Relaxed structures from a DFT study of interstitial Si in Sc2O3 (Ia-3)

They can include metastable forms and reference structures, such as a clean host or a free molecule. Learned potentials proposed many of the starting structures, and made any amorphous part.

A periodic cell (O48Sc32Si, charge +4), relaxed in HSE06:
81
Lattice="0 0 -9.8336 0 9.8336 0 9.8336 0 0" pbc="T T T"
O 3.589 1.291 -8.906
O 6.263 3.639 -8.918
O 1.362 6.232 -8.897
O 8.445 8.499 -8.869
O 4.011 8.44 -8.553
O 6.291 1.001 -8.503
O 0.876 3.547 -8.545
O 3.583 3.967 -8.45
O 8.497 5.776 -8.478
O 5.829 6.294 -8.535
O 1.316 8.964 -8.351
O 9.343 1.031 -8.297
Sc 9.775 7.124 -7.784
Sc 4.909 2.525 -7.741
Si 0.374 0 -7.376
Sc 3.11 0 -7.376
Sc 7.544 0 -7.376
Sc 2.115 4.917 -7.376
Sc 6.957 4.917 -7.376
Sc 9.774 2.71 -6.969
Sc 4.907 7.309 -7.011
O 9.343 8.803 -6.455
O 1.317 0.87 -6.401
O 8.497 4.059 -6.273
O 3.583 5.867 -6.302
O 4.011 1.394 -6.2
O 5.829 3.54 -6.217
O 0.875 6.289 -6.207
O 6.292 8.832 -6.249
O 8.447 1.336 -5.883
O 1.361 3.602 -5.855
O 6.263 6.195 -5.834
O 3.589 8.543 -5.847
Sc 4.914 0.017 -4.863
Sc 2.508 2.149 -4.886
Sc 7.329 2.829 -4.905
Sc 4.871 4.913 -4.91
Sc 9.813 4.933 -4.858
Sc 2.433 7.053 -4.915
Sc 7.206 7.639 -4.767
Sc 9.737 0.107 -4.653
O 6.3 1.286 -3.97
O 3.493 3.627 -3.98
O 8.419 6.214 -3.971
O 1.336 8.592 -3.963
O 0.966 1.448 -3.635
O 8.863 3.526 -3.619
O 3.94 6.308 -3.626
O 5.806 8.434 -3.595
O 3.624 0.949 -3.534
O 6.171 3.982 -3.53
O 1.273 5.877 -3.528
O 8.477 8.873 -3.545
Sc 4.884 2.495 -2.82
Sc 9.826 7.33 -2.814
Sc 2.149 0.001 -2.46
Sc 6.961 0.001 -2.458
Sc 2.782 4.916 -2.459
Sc 7.685 4.917 -2.459
Sc 9.826 2.505 -2.104
Sc 4.884 7.339 -2.099
O 8.478 0.961 -1.373
O 1.273 3.958 -1.391
O 6.171 5.852 -1.388
O 3.623 8.885 -1.384
O 5.805 1.402 -1.323
O 3.94 3.526 -1.292
O 8.863 6.308 -1.3
O 0.966 8.386 -1.284
O 1.336 1.242 -0.955
O 8.419 3.619 -0.947
O 3.493 6.207 -0.939
O 6.3 8.549 -0.948
Sc 9.738 9.727 -0.265
Sc 7.207 2.195 -0.15
Sc 9.812 4.902 -0.061
Sc 4.914 9.818 -0.056
Sc 2.432 2.781 -0.003
Sc 4.871 4.921 -0.009
Sc 7.33 7.005 -0.015
Sc 2.508 7.685 -0.033

A periodic cell (O48Sc32Si, charge +3, net moment 1 μB), relaxed in HSE06:
81
Lattice="0 0 -9.8336 0 9.8336 0 9.8336 0 0" pbc="T T T"
Sc 0.028 0.013 -9.793
Sc 4.921 0.011 -9.826
Sc 7.375 2.121 -9.778
Sc 2.491 2.832 -9.828
Sc 0.022 4.931 -9.811
Sc 4.934 4.934 -9.823
Sc 7.375 7.026 -9.831
Sc 2.492 7.721 -9.818
O 3.567 1.318 -8.918
O 6.318 3.636 -8.881
O 1.413 6.203 -8.897
O 8.452 8.548 -8.912
O 4.008 8.454 -8.555
O 0.959 3.533 -8.523
O 8.549 5.839 -8.455
O 5.876 6.316 -8.529
O 6.219 0.941 -8.438
O 8.883 1.378 -8.428
O 3.639 3.991 -8.442
O 1.3 8.897 -8.362
Sc 0.005 7.307 -7.81
Sc 4.941 2.494 -7.73
Sc 2.92 0.029 -7.45
Sc 2.147 4.941 -7.381
Sc 7.034 4.929 -7.382
Sc 7.704 9.773 -7.437
Sc 0.057 2.522 -7.021
Sc 4.926 7.376 -7.036
O 1.405 0.993 -6.381
O 8.543 3.947 -6.28
O 3.665 5.86 -6.303
O 8.877 8.376 -6.294
O 6.198 8.912 -6.297
O 4.023 1.414 -6.209
O 5.861 3.566 -6.199
O 0.97 6.396 -6.19
O 3.472 8.567 -5.86
O 1.408 3.67 -5.845
O 6.335 6.234 -5.848
O 8.643 1.202 -5.58
Sc 0.547 9.323 -5.435
Sc 2.549 2.164 -4.984
Sc 4.904 0.005 -4.91
Sc 7.297 2.946 -4.874
Sc 4.937 4.947 -4.912
Sc 0.021 4.964 -4.918
Sc 2.561 6.947 -4.894
Sc 7.347 7.737 -4.947
Si 8.907 0.961 -3.963
O 6.265 1.327 -4.001
O 3.549 3.648 -3.983
O 8.49 6.328 -3.938
O 1.492 8.463 -3.932
O 0.691 1.224 -3.723
O 8.665 9.177 -3.698
O 8.946 3.602 -3.597
O 4.028 6.301 -3.604
O 5.922 8.478 -3.599
O 3.54 0.985 -3.545
O 6.229 4.017 -3.514
O 1.32 5.844 -3.508
Sc 4.89 2.493 -2.803
Sc 0.095 7.319 -2.76
Sc 6.921 0.05 -2.352
Sc 2.841 4.925 -2.43
Sc 7.748 4.979 -2.431
Sc 2.132 9.812 -2.402
Sc 4.939 7.377 -2.091
Sc 9.817 2.571 -1.976
O 1.309 4.006 -1.358
O 6.232 5.876 -1.374
O 3.634 8.909 -1.391
O 8.541 0.923 -1.32
O 5.851 1.41 -1.283
O 3.992 3.549 -1.287
O 8.928 6.319 -1.275
O 0.956 8.461 -1.254
O 1.39 1.325 -0.977
O 8.458 3.64 -0.907
O 3.552 6.228 -0.932
O 6.303 8.558 -0.917

A periodic cell (O48Sc32Si, charge +2), relaxed in HSE06:
81
Lattice="0 0 -9.8336 0 9.8336 0 9.8336 0 0" pbc="T T T"
Sc 0.028 0.015 -9.773
Sc 7.374 2.113 -9.751
Sc 0.021 4.916 -9.828
Sc 4.934 4.934 -9.824
Sc 7.373 7.041 -9.828
Sc 2.495 7.723 -9.826
O 3.564 1.316 -8.933
O 6.309 3.64 -8.863
O 1.418 6.192 -8.912
O 8.457 8.542 -8.892
O 4.023 8.449 -8.566
O 0.953 3.528 -8.526
O 8.552 5.826 -8.452
O 5.88 6.313 -8.523
O 6.218 0.938 -8.425
O 8.883 1.382 -8.404
O 3.634 3.987 -8.445
O 1.316 8.878 -8.364
Sc 0.01 7.298 -7.814
Sc 4.939 2.495 -7.716
Sc 2.926 0.025 -7.461
Sc 2.145 4.933 -7.385
Sc 7.041 4.913 -7.359
Sc 7.72 9.78 -7.406
Sc 0.051 2.511 -7.008
Sc 4.935 7.372 -7.034
O 1.41 0.986 -6.411
O 8.544 3.93 -6.256
O 3.677 5.845 -6.307
O 8.885 8.35 -6.297
O 6.198 8.911 -6.297
O 4.004 1.41 -6.215
O 5.876 3.547 -6.178
O 0.989 6.393 -6.205
O 3.472 8.553 -5.879
O 1.407 3.67 -5.846
O 6.341 6.231 -5.842
O 8.665 1.138 -5.626
Sc 0.535 9.339 -5.42
Sc 2.52 2.149 -4.978
Sc 4.885 0.006 -4.908
Sc 4.953 4.929 -4.91
Sc 0.019 4.984 -4.918
Sc 2.57 6.942 -4.898
Sc 7.358 7.75 -4.941
Sc 7.345 2.906 -4.783
Si 8.9 0.966 -3.956
O 6.139 1.348 -4.032
O 3.537 3.65 -3.986
O 8.485 6.352 -3.939
O 1.519 8.457 -3.939
O 0.738 1.195 -3.791
O 8.728 9.13 -3.721
O 8.976 3.729 -3.576
O 4.043 6.304 -3.607
O 5.938 8.501 -3.6
O 3.515 0.985 -3.541
O 6.233 4.014 -3.488
O 1.326 5.863 -3.514
Sc 4.864 2.492 -2.811
Sc 0.088 7.349 -2.775
Sc 6.961 0.14 -2.399
Sc 2.827 4.928 -2.428
Sc 7.755 5.004 -2.431
Sc 2.119 9.816 -2.414
Sc 4.955 7.397 -2.097
Sc 9.724 2.523 -2.016
O 1.289 3.992 -1.377
O 6.228 5.894 -1.366
O 3.637 8.915 -1.396
O 5.854 1.435 -1.287
O 3.974 3.558 -1.284
O 8.93 6.332 -1.273
O 0.956 8.461 -1.254
O 8.519 0.893 -1.192
O 1.367 1.323 -0.996
O 8.432 3.635 -0.909
O 3.555 6.234 -0.936
O 6.321 8.579 -0.932
Sc 4.938 0.013 -0.007
Sc 2.47 2.827 -0.012

A periodic cell (O48Sc32Si, charge +1, net moment 1 μB), relaxed in HSE06:
81
Lattice="0 0 -9.8336 0 9.8336 0 9.8336 0 0" pbc="T T T"
Sc 7.335 2.057 -9.774
Sc 2.494 2.823 -9.81
Sc 0.011 4.946 -9.786
Sc 9.821 9.774 -9.767
O 3.548 1.291 -8.896
O 6.308 3.616 -8.891
O 1.375 6.245 -8.931
O 8.436 8.518 -8.878
O 0.943 3.523 -8.573
O 5.872 6.289 -8.566
O 3.981 8.429 -8.567
O 6.207 0.906 -8.451
O 8.912 1.378 -8.492
O 3.668 3.98 -8.484
O 8.549 5.857 -8.422
O 1.298 8.884 -8.422
Sc 4.95 2.451 -7.779
Sc -0.001 7.375 -7.75
Sc 2.211 5.002 -7.478
Sc 7.041 4.907 -7.388
Sc 2.838 9.81 -7.386
Sc 7.707 9.812 -7.363
Sc 4.946 7.378 -7.053
Sc 0.062 2.453 -6.986
O 4.1 1.345 -6.274
O 8.575 3.959 -6.262
O 3.688 5.887 -6.32
O 6.207 8.874 -6.284
O 1.37 0.927 -6.246
O 5.857 3.521 -6.222
O 0.993 6.38 -6.237
O 8.86 8.373 -6.216
O 1.606 3.766 -6.076
O 6.346 6.196 -5.889
O 3.545 8.539 -5.873
O 8.415 1.215 -5.846
Sc 2.724 2.304 -5.151
Sc 0.082 5.052 -5.056
Sc 7.296 2.753 -4.975
Sc 9.817 9.662 -4.986
Sc 4.983 4.966 -4.91
Sc 2.521 7.032 -4.918
Sc 7.352 7.686 -4.9
Sc 4.902 9.793 -4.903
Si 0.396 2.49 -4.125
O 6.268 1.264 -3.97
O 3.654 3.673 -4.018
O 8.475 6.11 -3.996
O 1.407 8.524 -3.975
O 3.495 1.007 -3.598
O 1.304 5.845 -3.573
O 3.99 6.302 -3.626
O 5.838 8.429 -3.618
O 8.907 3.331 -3.535
O 6.278 3.948 -3.544
O 8.51 8.77 -3.53
O 0.324 1.058 -3.316
Sc 4.919 2.446 -2.812
Sc 0.004 7.336 -2.798
Sc 2.785 4.866 -2.488
Sc 7.727 4.907 -2.428
Sc 2.079 9.809 -2.447
Sc 7.037 9.807 -2.448
Sc 4.906 7.362 -2.107
Sc 9.796 2.422 -1.663
O 6.221 5.843 -1.419
O 3.607 8.901 -1.423
O 5.836 1.371 -1.295
O 3.977 3.522 -1.319
O 1.29 4.006 -1.309
O 8.884 6.292 -1.291
O 0.934 8.43 -1.285
O 8.474 0.872 -1.233
O 3.526 6.195 -0.955
O 1.408 1.26 -0.854
O 8.4 3.636 -0.856
O 6.293 8.523 -0.943
Sc 4.935 4.913 -0.037
Sc 7.369 7.018 -0.007
Sc 2.467 7.725 -0.024
Sc 4.906 9.821 -0.023

A periodic cell (O48Sc32Si), relaxed in HSE06:
81
Lattice="0 0 -9.8336 0 9.8336 0 9.8336 0 0" pbc="T T T"
Sc 7.36 2.06 -9.78
Sc 2.492 2.831 -9.783
Sc 0.006 4.945 -9.759
Sc 9.823 9.794 -9.769
O 3.563 1.293 -8.899
O 6.31 3.616 -8.895
O 1.379 6.245 -8.915
O 8.446 8.514 -8.893
O 5.87 6.285 -8.572
O 3.991 8.418 -8.583
O 6.206 0.904 -8.466
O 8.914 1.378 -8.497
O 0.947 3.529 -8.533
O 3.673 3.983 -8.473
O 8.545 5.872 -8.411
O 1.309 8.87 -8.444
Sc 4.962 2.449 -7.773
Sc 0.005 7.388 -7.736
Sc 2.203 4.996 -7.461
Sc 7.043 4.903 -7.385
Sc 2.85 9.806 -7.402
Sc 7.699 9.802 -7.382
Sc 4.944 7.371 -7.056
Sc 0.064 2.435 -6.931
O 1.385 0.888 -6.341
O 4.103 1.349 -6.27
O 8.572 3.972 -6.265
O 3.686 5.889 -6.321
O 6.201 8.864 -6.296
O 5.87 3.523 -6.222
O 0.986 6.367 -6.225
O 8.87 8.391 -6.214
O 1.613 3.77 -6.041
O 8.33 1.197 -5.901
O 6.349 6.197 -5.893
O 3.549 8.536 -5.88
Sc 2.686 2.281 -5.134
Sc 7.328 2.757 -4.968
Sc 0.088 5.022 -5.026
Sc 9.805 9.767 -4.979
Sc 4.987 4.96 -4.911
Sc 2.51 7.044 -4.914
Sc 7.367 7.694 -4.911
Sc 4.906 9.794 -4.909
Si 0.423 2.486 -4.083
O 6.273 1.262 -3.967
O 3.684 3.654 -4.041
O 8.475 6.115 -3.997
O 1.402 8.547 -3.989
O 3.5 0.987 -3.601
O 1.301 5.871 -3.56
O 3.979 6.289 -3.631
O 5.831 8.423 -3.626
O 8.871 3.347 -3.545
O 6.272 3.953 -3.536
O 8.492 8.77 -3.531
O 0.281 1.019 -3.261
Sc 4.924 2.443 -2.823
Sc 9.832 7.356 -2.81
Sc 2.75 4.809 -2.517
Sc 7.739 4.899 -2.431
Sc 2.063 9.822 -2.449
Sc 7.042 9.808 -2.446
Sc 4.896 7.351 -2.116
Sc 0.011 2.454 -1.689
O 6.22 5.84 -1.42
O 3.604 8.895 -1.431
O 5.838 1.372 -1.3
O 3.97 3.508 -1.323
O 8.887 6.297 -1.289
O 0.931 8.436 -1.294
O 8.47 0.872 -1.231
O 1.303 4.046 -1.241
O 3.523 6.184 -0.961
O 8.409 3.647 -0.85
O 6.291 8.518 -0.947
O 1.426 1.273 -0.837
Sc 4.93 4.91 -0.047
Sc 7.373 7.015 -0.012
Sc 2.463 7.716 -0.036
Sc 4.907 9.823 -0.036

A periodic cell (O48Sc32Si, charge -1, net moment 1 μB), relaxed in HSE06:
81
Lattice="0 0 -9.8336 0 9.8336 0 9.8336 0 0" pbc="T T T"
Sc 4.85 0.031 -9.802
Sc 9.777 0.015 -9.832
Sc 7.41 2.208 -9.764
Sc 0.017 4.987 -9.817
Sc 7.389 7.09 -9.821
Sc 2.374 2.773 -9.728
Sc 4.956 4.999 -9.734
O 1.396 6.263 -8.867
O 3.401 1.239 -8.776
O 8.418 8.589 -8.846
O 6.519 3.743 -8.709
O 3.965 8.455 -8.555
O 6.199 0.976 -8.477
O 8.877 1.435 -8.513
O 0.871 3.609 -8.488
O 5.914 6.4 -8.504
O 8.579 5.936 -8.42
O 1.264 8.914 -8.431
O 3.59 4.068 -8.313
Sc 4.907 2.534 -7.791
Sc 0.005 7.428 -7.689
Sc 7.728 0.051 -7.361
Sc 2.771 0.002 -7.35
Sc 2.084 4.973 -7.336
Sc 7.089 5.008 -7.311
Sc 9.819 2.511 -6.996
Sc 4.914 7.399 -7.027
O 6.231 8.894 -6.353
O 1.274 0.974 -6.289
O 8.573 4.047 -6.253
O 3.619 5.92 -6.279
O 4.001 1.434 -6.245
O 5.852 3.572 -6.186
O 0.935 6.366 -6.156
O 8.904 8.505 -6.172
O 3.539 8.547 -5.883
O 8.464 1.344 -5.849
O 1.373 3.665 -5.833
O 6.3 6.274 -5.813
Sc 2.437 2.11 -4.979
Sc 4.931 9.817 -5.022
Sc 0.021 0.042 -4.858
Sc 7.407 2.882 -4.942
Sc 0.022 4.965 -4.855
Sc 4.93 4.986 -4.94
Sc 2.463 7.086 -4.873
Sc 7.396 7.766 -4.896
O 6.357 1.269 -4.074
O 3.507 3.667 -4.01
O 8.462 6.261 -3.95
O 1.389 8.594 -3.97
O 3.588 0.81 -3.796
O 0.959 1.464 -3.581
O 8.902 3.584 -3.596
O 6.251 4.037 -3.629
O 3.984 6.343 -3.605
O 5.876 8.468 -3.634
O 1.318 5.903 -3.475
O 8.549 8.944 -3.494
Sc 4.885 2.406 -3.233
Sc 0.039 7.452 -2.784
Sc 7.024 0.032 -2.47
Sc 2.833 4.955 -2.433
Sc 7.689 4.951 -2.437
Sc 2.234 0.256 -2.337
Sc 9.816 2.512 -2.063
Sc 4.927 7.414 -2.096
O 3.464 1.945 -1.596
O 8.469 0.997 -1.371
O 5.857 1.47 -1.351
O 6.234 5.965 -1.363
O 3.636 8.899 -1.376
O 1.343 4.02 -1.343
O 8.912 6.37 -1.273
O 0.963 8.528 -1.28
Si 4.748 2.789 -0.901
O 8.471 3.694 -0.922
O 3.538 6.223 -0.928
O 6.298 8.626 -0.928
O 1.171 1.351 -0.816
Sc 2.441 7.757 -0.004

A periodic cell (O48Sc32Si, charge -2), relaxed in HSE06:
81
Lattice="0 0 -9.8336 0 9.8336 0 9.8336 0 0" pbc="T T T"
Sc 0.007 4.989 -9.814
Sc 7.376 7.108 -9.822
Sc 2.388 2.802 -9.726
Sc 4.985 4.974 -9.712
O 1.397 6.269 -8.865
O 8.416 8.602 -8.856
O 3.393 1.288 -8.736
O 6.545 3.758 -8.631
O 3.952 8.491 -8.573
O 6.168 0.985 -8.51
O 8.851 1.457 -8.527
O 0.869 3.629 -8.482
O 5.925 6.422 -8.491
O 8.584 5.952 -8.413
O 1.258 8.929 -8.431
O 3.604 4.068 -8.259
Sc 4.917 2.538 -7.768
Sc 0.009 7.443 -7.694
Sc 2.781 0.005 -7.36
Sc 7.706 0.08 -7.403
Sc 2.085 4.976 -7.329
Sc 7.104 5.032 -7.287
Sc 9.806 2.508 -7.015
Sc 4.903 7.413 -7.046
O 6.226 8.895 -6.368
O 1.277 0.979 -6.294
O 3.617 5.924 -6.264
O 4.015 1.429 -6.229
O 5.849 3.567 -6.155
O 8.582 4.051 -6.243
O 8.899 8.512 -6.189
O 0.933 6.372 -6.149
O 8.467 1.345 -5.862
O 3.532 8.543 -5.884
O 1.381 3.667 -5.828
O 6.285 6.278 -5.798
Sc 2.446 2.109 -4.973
Sc 4.932 9.8 -5.026
Sc 0.022 0.039 -4.875
Sc 7.411 2.878 -4.942
Sc 4.926 4.968 -4.922
Sc 2.469 7.072 -4.857
Sc 7.399 7.765 -4.907
Sc 0.034 4.959 -4.839
O 6.373 1.245 -4.116
O 3.518 3.627 -3.971
O 8.461 6.254 -3.955
O 1.395 8.592 -3.972
O 3.585 0.794 -3.794
O 0.961 1.462 -3.585
O 8.905 3.578 -3.594
O 6.259 4.024 -3.626
O 3.991 6.321 -3.589
O 5.88 8.449 -3.645
O 1.323 5.901 -3.465
O 8.569 8.926 -3.518
Sc 4.922 2.34 -3.211
Sc 0.045 7.445 -2.783
Sc 7.038 0.002 -2.468
Sc 2.872 4.931 -2.372
Sc 7.68 4.941 -2.429
Sc 2.219 0.236 -2.342
Sc 9.81 2.507 -2.055
Sc 4.931 7.406 -2.081
O 5.915 1.373 -1.452
O 3.565 1.751 -1.479
O 8.492 0.996 -1.395
O 6.24 5.96 -1.357
O 3.61 8.859 -1.409
O 1.326 4.019 -1.344
O 8.908 6.376 -1.271
O 0.95 8.537 -1.28
Si 4.688 2.912 -0.937
O 8.466 3.704 -0.926
O 3.551 6.236 -0.904
O 6.283 8.61 -0.936
O 1.182 1.361 -0.823
Sc 4.77 0.164 -0.094
Sc 9.759 0.055 0.001
Sc 7.263 2.258 -0.022
Sc 2.448 7.762 -0.002

A periodic cell (O48Sc32Si, charge +4), relaxed in DD-RSH-CAM:
81
Lattice="0 0 -9.8336 0 9.8336 0 9.8336 0 0" pbc="T T T"
O 3.593 1.293 -8.903
O 6.254 3.637 -8.915
O 1.358 6.24 -8.896
O 8.451 8.493 -8.872
O 4.009 8.442 -8.552
O 6.304 1.006 -8.507
O 0.879 3.548 -8.544
O 3.575 3.968 -8.455
O 8.493 5.781 -8.483
O 5.829 6.289 -8.529
O 1.322 8.969 -8.35
O 9.361 1.018 -8.282
Sc 9.774 7.128 -7.784
Sc 4.905 2.524 -7.745
Si 0.394 0.001 -7.376
Sc 3.115 0.001 -7.375
Sc 7.557 -0.001 -7.377
Sc 2.106 4.917 -7.377
Sc 6.959 4.917 -7.376
Sc 9.774 2.706 -6.967
Sc 4.905 7.311 -7.008
O 9.361 8.817 -6.469
O 1.322 0.866 -6.402
O 8.492 4.053 -6.27
O 3.574 5.867 -6.297
O 4.01 1.393 -6.2
O 5.829 3.544 -6.223
O 0.879 6.285 -6.208
O 6.304 8.829 -6.244
O 8.451 1.341 -5.881
O 1.358 3.595 -5.856
O 6.253 6.196 -5.838
O 3.593 8.541 -5.848
Sc 4.915 0.015 -4.864
Sc 2.506 2.149 -4.883
Sc 7.328 2.83 -4.901
Sc 4.872 4.914 -4.909
Sc 9.81 4.933 -4.863
Sc 2.437 7.052 -4.908
Sc 7.197 7.631 -4.763
Sc 9.735 0.101 -4.659
O 6.292 1.289 -3.969
O 3.498 3.623 -3.977
O 8.424 6.217 -3.965
O 1.33 8.587 -3.959
O 0.966 1.438 -3.634
O 8.861 3.537 -3.615
O 3.937 6.299 -3.622
O 5.804 8.438 -3.592
O 8.472 8.868 -3.553
O 3.62 0.954 -3.541
O 6.171 3.978 -3.534
O 1.272 5.878 -3.533
Sc 4.885 2.495 -2.817
Sc 9.827 7.329 -2.807
Sc 2.149 0 -2.459
Sc 6.96 0 -2.46
Sc 2.781 4.918 -2.459
Sc 7.679 4.917 -2.459
Sc 9.826 2.504 -2.111
Sc 4.883 7.339 -2.102
O 8.471 0.965 -1.367
O 1.273 3.956 -1.386
O 6.171 5.857 -1.384
O 3.62 8.881 -1.377
O 5.804 1.395 -1.327
O 3.937 3.535 -1.297
O 8.86 6.298 -1.302
O 0.965 8.396 -1.283
O 1.331 1.247 -0.96
O 8.425 3.618 -0.953
O 6.292 8.546 -0.951
O 3.498 6.212 -0.941
Sc 9.736 9.735 -0.26
Sc 7.197 2.202 -0.156
Sc 9.812 4.901 -0.056
Sc 4.916 9.819 -0.053
Sc 2.438 2.783 -0.009
Sc 4.872 4.92 -0.01
Sc 7.327 7.005 -0.016
Sc 2.506 7.686 -0.035

A periodic cell (O48Sc32Si, charge +3, net moment 1 μB), relaxed in DD-RSH-CAM:
81
Lattice="0 0 -9.8336 0 9.8336 0 9.8336 0 0" pbc="T T T"
Sc 0.029 0.013 -9.792
Sc 4.92 0.012 -9.829
Sc 7.374 2.12 -9.78
Sc 2.493 2.832 -9.829
Sc 0.022 4.928 -9.809
Sc 4.935 4.933 -9.824
Sc 7.373 7.024 -9.831
Sc 2.493 7.719 -9.819
O 3.569 1.319 -8.914
O 6.314 3.632 -8.877
O 1.41 6.204 -8.895
O 8.456 8.543 -8.914
O 4.006 8.459 -8.553
O 0.962 3.537 -8.52
O 8.549 5.843 -8.458
O 5.879 6.31 -8.526
O 6.223 0.942 -8.447
O 8.879 1.369 -8.416
O 3.637 3.989 -8.447
O 1.306 8.893 -8.375
Sc 0.009 7.307 -7.807
Sc 4.941 2.495 -7.734
Sc 2.918 0.026 -7.45
Sc 2.149 4.939 -7.382
Sc 7.036 4.928 -7.382
Sc 7.699 9.764 -7.448
Sc 0.059 2.522 -7.021
Sc 4.928 7.375 -7.038
O 1.409 0.989 -6.372
O 8.542 3.943 -6.274
O 3.664 5.862 -6.299
O 8.879 8.385 -6.298
O 6.204 8.91 -6.292
O 4.025 1.412 -6.214
O 5.864 3.572 -6.203
O 0.975 6.382 -6.196
O 6.331 6.237 -5.851
O 3.486 8.562 -5.865
O 1.403 3.664 -5.847
O 8.655 1.216 -5.563
Sc 0.535 9.333 -5.424
Sc 2.559 2.169 -4.993
Sc 4.903 0.005 -4.91
Sc 7.294 2.948 -4.872
Sc 4.939 4.948 -4.911
Sc 0.021 4.965 -4.918
Sc 2.561 6.95 -4.897
Sc 7.345 7.735 -4.948
Si 8.908 0.96 -3.964
O 6.25 1.332 -3.998
O 3.557 3.645 -3.981
O 8.499 6.341 -3.934
O 1.482 8.458 -3.935
O 0.674 1.211 -3.708
O 8.651 9.194 -3.711
O 3.526 0.989 -3.554
O 8.942 3.617 -3.592
O 4.025 6.3 -3.604
O 5.925 8.483 -3.598
O 6.232 4.018 -3.518
O 1.325 5.843 -3.512
Sc 4.89 2.494 -2.804
Sc 0.104 7.308 -2.755
Sc 6.919 0.052 -2.35
Sc 2.845 4.926 -2.429
Sc 7.747 4.977 -2.43
Sc 2.132 9.809 -2.401
Sc 4.94 7.375 -2.092
Sc 9.816 2.574 -1.975
O 1.314 4.004 -1.352
O 6.236 5.88 -1.369
O 3.631 8.906 -1.387
O 8.537 0.926 -1.306
O 5.85 1.405 -1.288
O 3.988 3.554 -1.292
O 8.925 6.31 -1.279
O 0.958 8.465 -1.26
O 1.385 1.326 -0.981
O 8.463 3.636 -0.905
O 3.558 6.231 -0.934
O 6.296 8.555 -0.92

A periodic cell (O48Sc32Si, charge +2), relaxed in DD-RSH-CAM:
81
Lattice="0 0 -9.8336 0 9.8336 0 9.8336 0 0" pbc="T T T"
Sc 0.026 0.015 -9.774
Sc 7.374 2.112 -9.752
Sc 0.021 4.916 -9.827
Sc 4.935 4.933 -9.824
Sc 7.373 7.041 -9.827
Sc 2.497 7.72 -9.828
O 3.567 1.316 -8.928
O 6.305 3.635 -8.859
O 1.414 6.193 -8.909
O 8.463 8.538 -8.892
O 4.021 8.455 -8.564
O 0.955 3.531 -8.524
O 3.632 3.984 -8.451
O 8.551 5.829 -8.456
O 5.883 6.306 -8.521
O 6.221 0.941 -8.432
O 8.881 1.375 -8.393
O 1.321 8.874 -8.382
Sc 0.014 7.298 -7.81
Sc 4.937 2.495 -7.717
Sc 2.921 0.02 -7.459
Sc 2.147 4.929 -7.386
Sc 7.042 4.912 -7.36
Sc 7.717 9.774 -7.413
Sc 0.054 2.51 -7.008
Sc 4.938 7.371 -7.037
O 1.414 0.981 -6.402
O 8.543 3.924 -6.251
O 3.675 5.848 -6.303
O 8.888 8.357 -6.303
O 6.206 8.909 -6.291
O 4.003 1.405 -6.219
O 5.878 3.555 -6.182
O 0.994 6.375 -6.21
O 3.491 8.547 -5.883
O 1.402 3.662 -5.848
O 6.336 6.234 -5.844
O 8.679 1.144 -5.613
Sc 0.518 9.352 -5.405
Sc 2.525 2.151 -4.983
Sc 4.885 0.008 -4.909
Sc 4.952 4.93 -4.91
Sc 0.02 4.982 -4.915
Sc 2.569 6.946 -4.903
Sc 7.359 7.749 -4.942
Sc 7.34 2.911 -4.782
Si 8.9 0.968 -3.956
O 6.129 1.354 -4.029
O 3.542 3.646 -3.983
O 8.494 6.363 -3.936
O 1.512 8.452 -3.942
O 0.725 1.183 -3.782
O 8.723 9.143 -3.736
O 8.972 3.738 -3.569
O 4.039 6.302 -3.607
O 5.943 8.506 -3.599
O 3.504 0.987 -3.549
O 6.235 4.016 -3.493
O 1.33 5.865 -3.518
Sc 4.864 2.494 -2.811
Sc 0.093 7.343 -2.772
Sc 6.957 0.141 -2.395
Sc 2.828 4.93 -2.429
Sc 7.755 5.005 -2.43
Sc 2.119 9.814 -2.414
Sc 4.956 7.397 -2.097
Sc 9.725 2.529 -2.011
O 1.293 3.991 -1.369
O 6.233 5.899 -1.36
O 3.634 8.912 -1.392
O 5.851 1.431 -1.291
O 3.97 3.563 -1.289
O 8.927 6.325 -1.276
O 0.958 8.466 -1.261
O 8.514 0.896 -1.185
O 1.361 1.325 -1
O 8.437 3.633 -0.907
O 3.562 6.236 -0.939
O 6.313 8.575 -0.934
Sc 4.938 0.014 -0.008
Sc 2.47 2.826 -0.012
